Relaxed structures: MnZnSb2O7

A uniaxial stress strained MnZnSb2O7 along [010]. Positive strain is tensile. Indices refer to the conventional cell of the ordered crystal (C2). The atoms and the rest of the lattice relaxed, so that the only stress is the imposed one.

MnZnSb2O7 (C2), spin-polarized, relaxed in r2SCAN (VASP):
{"group": "C2", "cell": {"a": 6.37, "b": 9.42, "c": 5.26, "beta": 96.58}, "sites": [["Mn", "2b", 0, 0.7094, 0.5], ["O", "2a", 0, 0.9691, 0], ["O", "4c", 0.076, 0.5116, 0.7814], ["O", "4c", 0.2261, 0.1748, 0.704], ["O", "4c", 0.2496, 0.8303, 0.6858], ["Sb", "4c", 0.2332, 0.5007, 0.1214], ["Zn", "2b", 0, 0.2865, 0.5]]}

MnZnSb2O7 (C2), spin-polarized, relaxed in LDA (CP2K):
{"group": "C2", "cell": {"a": 6.434, "b": 9.085, "c": 5.19, "beta": 98.2}, "sites": [["Mn", "2b", 0, 0.7049, 0.5], ["O", "2a", 0, 0.9524, 0], ["O", "4c", 0.0697, 0.5119, 0.7692], ["O", "4c", 0.2287, 0.1838, 0.7067], ["O", "4c", 0.2468, 0.824, 0.6848], ["Sb", "4c", 0.2392, 0.5016, 0.1163], ["Zn", "2b", 0, 0.3001, 0.5]]}

MnZnSb2O7 (C2), -1.6% uniaxial strain along [010], spin-polarized, relaxed in PBE (VASP):
{"group": "C2", "cell": {"a": 6.406, "b": 9.512, "c": 5.403, "beta": 95.76}, "sites": [["Mn", "2b", 0, 0.7122, 0.5], ["O", "2a", 0, 0.9714, 0], ["O", "4c", 0.0797, 0.5108, 0.7854], ["O", "4c", 0.2317, 0.1742, 0.697], ["O", "4c", 0.247, 0.8304, 0.6827], ["Sb", "4c", 0.2309, 0.5009, 0.1235], ["Zn", "2b", 0, 0.2837, 0.5]]}

MnZnSb2O7 (C2), -1.6% uniaxial strain along [010], spin-polarized, relaxed in r2SCAN (VASP):
{"group": "C2", "cell": {"a": 6.395, "b": 9.269, "c": 5.287, "beta": 96.79}, "sites": [["Mn", "2b", 0, 0.7082, 0.5], ["O", "2a", 0, 0.9686, 0], ["O", "4c", 0.0745, 0.5108, 0.7814], ["O", "4c", 0.2263, 0.177, 0.7063], ["O", "4c", 0.2494, 0.8284, 0.6878], ["Sb", "4c", 0.2339, 0.5007, 0.1186], ["Zn", "2b", 0, 0.2894, 0.5]]}

MnZnSb2O7 (C2), -1.6% uniaxial strain along [010], spin-polarized, relaxed in LDA (CP2K):
{"group": "C2", "cell": {"a": 6.464, "b": 8.942, "c": 5.211, "beta": 98.12}, "sites": [["Mn", "2b", 0, 0.7052, 0.5], ["O", "2a", 0, 0.9519, 0], ["O", "4c", 0.0685, 0.5115, 0.7689], ["O", "4c", 0.2294, 0.1862, 0.7091], ["O", "4c", 0.2473, 0.8219, 0.6872], ["Sb", "4c", 0.239, 0.5016, 0.113], ["Zn", "2b", 0, 0.3006, 0.5]]}

MnZnSb2O7 (C2), -0.8% uniaxial strain along [010], spin-polarized, relaxed in PBE (VASP):
{"group": "C2", "cell": {"a": 6.394, "b": 9.59, "c": 5.388, "beta": 95.71}, "sites": [["Mn", "2b", 0, 0.7128, 0.5], ["O", "2a", 0, 0.9713, 0], ["O", "4c", 0.0804, 0.511, 0.7853], ["O", "4c", 0.2315, 0.1732, 0.696], ["O", "4c", 0.2471, 0.8313, 0.6817], ["Sb", "4c", 0.2308, 0.5009, 0.1249], ["Zn", "2b", 0, 0.283, 0.5]]}

MnZnSb2O7 (C2), -0.8% uniaxial strain along [010], spin-polarized, relaxed in r2SCAN (VASP):
{"group": "C2", "cell": {"a": 6.382, "b": 9.344, "c": 5.273, "beta": 96.84}, "sites": [["Mn", "2b", 0, 0.7082, 0.5], ["O", "2a", 0, 0.9683, 0], ["O", "4c", 0.0749, 0.5109, 0.7813], ["O", "4c", 0.2258, 0.1759, 0.705], ["O", "4c", 0.2492, 0.8294, 0.6866], ["Sb", "4c", 0.234, 0.5007, 0.1201], ["Zn", "2b", 0, 0.2896, 0.5]]}

MnZnSb2O7 (C2), -0.8% uniaxial strain along [010], spin-polarized, relaxed in LDA (CP2K):
{"group": "C2", "cell": {"a": 6.45, "b": 9.015, "c": 5.2, "beta": 98.17}, "sites": [["Mn", "2b", 0, 0.705, 0.5], ["O", "2a", 0, 0.9525, 0], ["O", "4c", 0.0691, 0.5117, 0.769], ["O", "4c", 0.2291, 0.185, 0.7079], ["O", "4c", 0.2471, 0.8229, 0.6861], ["Sb", "4c", 0.2391, 0.5016, 0.1146], ["Zn", "2b", 0, 0.3003, 0.5]]}

MnZnSb2O7 (C2), +0.8% uniaxial strain along [010], spin-polarized, relaxed in PBE (VASP):
{"group": "C2", "cell": {"a": 6.371, "b": 9.744, "c": 5.353, "beta": 95.62}, "sites": [["Mn", "2b", 0, 0.714, 0.5], ["O", "2a", 0, 0.9713, 0], ["O", "4c", 0.0816, 0.5113, 0.7849], ["O", "4c", 0.2311, 0.1713, 0.6941], ["O", "4c", 0.2471, 0.833, 0.68], ["Sb", "4c", 0.2304, 0.5009, 0.1276], ["Zn", "2b", 0, 0.2816, 0.5]]}

MnZnSb2O7 (C2), +0.8% uniaxial strain along [010], spin-polarized, relaxed in r2SCAN (VASP):
{"group": "C2", "cell": {"a": 6.358, "b": 9.495, "c": 5.245, "beta": 96.57}, "sites": [["Mn", "2b", 0, 0.7097, 0.5], ["O", "2a", 0, 0.9691, 0], ["O", "4c", 0.0765, 0.5119, 0.7813], ["O", "4c", 0.2258, 0.1737, 0.7028], ["O", "4c", 0.2495, 0.8313, 0.6847], ["Sb", "4c", 0.2332, 0.5007, 0.1228], ["Zn", "2b", 0, 0.2861, 0.5]]}

MnZnSb2O7 (C2), +0.8% uniaxial strain along [010], spin-polarized, relaxed in LDA (CP2K):
{"group": "C2", "cell": {"a": 6.418, "b": 9.16, "c": 5.178, "beta": 98.24}, "sites": [["Mn", "2b", 0, 0.7047, 0.5], ["O", "2a", 0, 0.952, 0], ["O", "4c", 0.0702, 0.5122, 0.7694], ["O", "4c", 0.2279, 0.1826, 0.7056], ["O", "4c", 0.2464, 0.8253, 0.6829], ["Sb", "4c", 0.2393, 0.5016, 0.118], ["Zn", "2b", 0, 0.3, 0.5]]}

MnZnSb2O7 (C2), +1.6% uniaxial strain along [010], spin-polarized, relaxed in PBE (VASP):
{"group": "C2", "cell": {"a": 6.361, "b": 9.822, "c": 5.334, "beta": 95.58}, "sites": [["Mn", "2b", 0, 0.7146, 0.5], ["O", "2a", 0, 0.9713, 0], ["O", "4c", 0.0822, 0.5114, 0.7846], ["O", "4c", 0.2309, 0.1703, 0.6931], ["O", "4c", 0.2471, 0.8338, 0.6791], ["Sb", "4c", 0.2303, 0.501, 0.129], ["Zn", "2b", 0, 0.2811, 0.5]]}

MnZnSb2O7 (C2), +1.6% uniaxial strain along [010], spin-polarized, relaxed in r2SCAN (VASP):
{"group": "C2", "cell": {"a": 6.345, "b": 9.57, "c": 5.228, "beta": 96.62}, "sites": [["Mn", "2b", 0, 0.7098, 0.5], ["O", "2a", 0, 0.9687, 0], ["O", "4c", 0.0769, 0.5119, 0.781], ["O", "4c", 0.2253, 0.1726, 0.7014], ["O", "4c", 0.2493, 0.8321, 0.6836], ["Sb", "4c", 0.2333, 0.5008, 0.1244], ["Zn", "2b", 0, 0.2865, 0.5]]}

MnZnSb2O7 (C2), +1.6% uniaxial strain along [010], spin-polarized, relaxed in LDA (CP2K):
{"group": "C2", "cell": {"a": 6.403, "b": 9.233, "c": 5.167, "beta": 98.24}, "sites": [["Mn", "2b", 0, 0.7048, 0.5], ["O", "2a", 0, 0.952, 0], ["O", "4c", 0.0708, 0.5124, 0.7695], ["O", "4c", 0.2276, 0.1814, 0.7041], ["O", "4c", 0.2461, 0.8264, 0.6814], ["Sb", "4c", 0.2393, 0.5016, 0.1196], ["Zn", "2b", 0, 0.2997, 0.5]]}

MnZnSb2O7 (C2), +1.6% uniaxial strain along [010], other dimensions held, spin-polarized, relaxed in PBE (VASP):
{"group": "C2", "cell": {"a": 6.383, "b": 9.822, "c": 5.37, "beta": 95.66}, "sites": [["Mn", "2b", 0, 0.7145, 0.5], ["O", "2a", 0, 0.9737, 0], ["O", "4c", 0.0819, 0.511, 0.7866], ["O", "4c", 0.2316, 0.1696, 0.691], ["O", "4c", 0.247, 0.834, 0.6787], ["Sb", "4c", 0.2302, 0.5009, 0.1289], ["Zn", "2b", 0, 0.2806, 0.5]]}

MnZnSb2O7 (C2), +1.6% uniaxial strain along [010], other dimensions held, spin-polarized, relaxed in r2SCAN (VASP):
{"group": "C2", "cell": {"a": 6.37, "b": 9.57, "c": 5.26, "beta": 96.58}, "sites": [["Mn", "2b", 0, 0.7098, 0.5], ["O", "2a", 0, 0.9709, 0], ["O", "4c", 0.0768, 0.5118, 0.7828], ["O", "4c", 0.2259, 0.1719, 0.6994], ["O", "4c", 0.2493, 0.8324, 0.6835], ["Sb", "4c", 0.2331, 0.5007, 0.124], ["Zn", "2b", 0, 0.2856, 0.5]]}

MnZnSb2O7 (C2), +1.6% uniaxial strain along [010], other dimensions held, spin-polarized, relaxed in LDA (CP2K):
{"group": "C2", "cell": {"a": 6.434, "b": 9.233, "c": 5.189, "beta": 98.23}, "sites": [["Mn", "2b", 0, 0.7047, 0.5], ["O", "2a", 0, 0.9545, 0], ["O", "4c", 0.0705, 0.5121, 0.7707], ["O", "4c", 0.2284, 0.1808, 0.7015], ["O", "4c", 0.246, 0.8264, 0.6816], ["Sb", "4c", 0.2391, 0.5016, 0.1194], ["Zn", "2b", 0, 0.2991, 0.5]]}
